Crystal record: CrSb2O6 (P42/mnm)

This crystal was derived from FeSb2O6 (P42/mnm) by replacing Fe by Cr.

How was it computed?
The geometry is from r2SCAN (VASP, 520 eV cutoff) under symmetry constraints. Values from PBEsol (VASP) and the machine-learned potential PET-OMat-S follow a separate relaxation.

Computing times, on virtual CPUs of a shared Intel Xeon server
Method | k-points | One run
r2SCAN (VASP) | 7×7×4 | not given
PBEsol (VASP) | 7×7×4 | not given
TM (VASP) | 7×7×4 | not given
HSE06 (VASP) | 4×4×2 | not given
PET-OMat-S | n/a | under 1 s on 1 CPU
PBEsol+DMFT (w2dynamics) | 8×8×4 | 10 min on 8 CPUs
One run is the wall time to compute the 18-atom cell from scratch, at fixed geometry with those k-points, plus any analysis of its bands, orbitals and charges, which differs between methods. DMFT's k-points and times are for primitive cells, which can have fewer atoms, and one run covers its bands and all the iterations of its loop.

r2SCAN tends to overstate a metal's moments. The density of states is a broadened average over interpolated bands, and can be 20% or more from the value at the Fermi level itself. Bulk CrSb2O6 was computed with parallel spins. At its relaxed geometry under PBEsol, one antiparallel start ends within 15 meV per magnetic atom, so the true order is left open.

Where are the atoms?
Tetragonal, P42/mnm (No. 136), with a = 4.701 Å, c = 9.467 Å
O 4f (0.304, 0.304, 0), 8j (0.308, 0.308, 0.335)
Cr 2a (0, 0, 0)
Sb 4e (0, 0, 0.333)

What does the calculation predict?
Property | r2SCAN | PBEsol | PET-OMat-S
Formation energy (eV/atom) | −1.751 | −1.593 | n/a
Spin moment per atom (μB) | 0.34 | 0.31 | n/a
Volume per atom (Å³) | 11.62 | 11.58 | 12.12
Bulk modulus (GPa) | n/a | n/a | 162
Density of states within 0.4 eV of E_F (states/eV per atom) | 0.21 | 0.22 | n/a

It has no band gap in r2SCAN, and the states at the Fermi level are mainly O p, Cr d and Sb s. Dynamical mean-field theory (PBEsol+DMFT in w2dynamics; U = 5.7 eV and J = 0.7 eV on Cr d; a static U of 8 eV on O p and 2 eV on Sb p) describes the paramagnet at 600 K. Such results depend on U and J, and some true Mott insulators stay metals. The paramagnet is a bad metal, in which d electrons of Cr scatter too strongly to form quasiparticles, so it has no mass enhancement. It has unscreened d moments of up to 2.9 μB.

What is known of its stability?
At 0 K, PET-OMat-S finds no imaginary vibration in a supercell of 72 atoms.